FeTaF6 (Fm-3m)

FeTaF6 was derived from FeNbF6 (R-3) by replacing Nb by Ta.

Method
We optimised the atoms and lattice with plane-wave PBEsol in our DFT code, keeping the symmetry. For comparison we relaxed it with the machine-learned potential MACE-MPA-0 and r2SCAN (our DFT code).

Computing times, on virtual CPUs of a shared AMD EPYC server
Method | k-points | One run
PBEsol (our DFT code) | 8×8×8 | 26 s on 1 CPU
r2SCAN (our DFT code) | 8×8×8 | 26 s on 1 CPU
OFR2 (VASP) | 8×8×8 | not given
MACE-MPA-0 | n/a | under 1 s on 1 CPU
One run is the wall time to compute the 8-atom cell from scratch, at fixed geometry with those k-points, plus any analysis of its bands, orbitals and charges, which differs between methods.

PBEsol often misses the gap of magnetic compounds like this one. The density of states is a broadened average over interpolated bands, and can be 20% or more from the value at the Fermi level itself. Bulk FeTaF6 was computed with parallel spins. At its relaxed geometry under PBEsol, the lower of two antiparallel starts ends about 50 meV per magnetic atom higher, and no other order was tried.

Properties
Property | Method and value
Formation energy (eV/atom) | PBEsol gives −2.587, r2SCAN gives −2.887
Spin moment per atom (μB) | PBEsol gives 0.38, r2SCAN gives 0.38
Volume per atom (Å³) | PBEsol gives 16.17, MACE-MPA-0 gives 17.36, r2SCAN gives 16.18
Bulk modulus (GPa) | PBEsol gives 75, MACE-MPA-0 gives 76
Density of states at E_F (states/eV per atom) | PBEsol gives 0.60, r2SCAN gives 0.61

It has no band gap in PBEsol, and the states at the Fermi level are mainly Fe d. The hybrid HSE06 in our DFT code has no result, as its electronic state failed the program's own checks. The hybrid HSE12 in our DFT code has no result, as its electronic state failed the program's own checks.

Stability
At 0 K, PBEsol finds no imaginary vibration at the zone centre, though local-orbital LDA in the program SIESTA finds it unstable, with imaginary vibration at the zone centre (down to 30i cm⁻¹).

Structure
{"space_group": "Fm-3m (No. 225)", "abc_angstrom": [8.028, 8.028, 8.028], "angles": [90, 90, 90], "sites": [["F", "24e", 0, 0, 0.2569], ["Fe", "4a", 0, 0, 0], ["Ta", "4b", 0, 0, 0.5]]}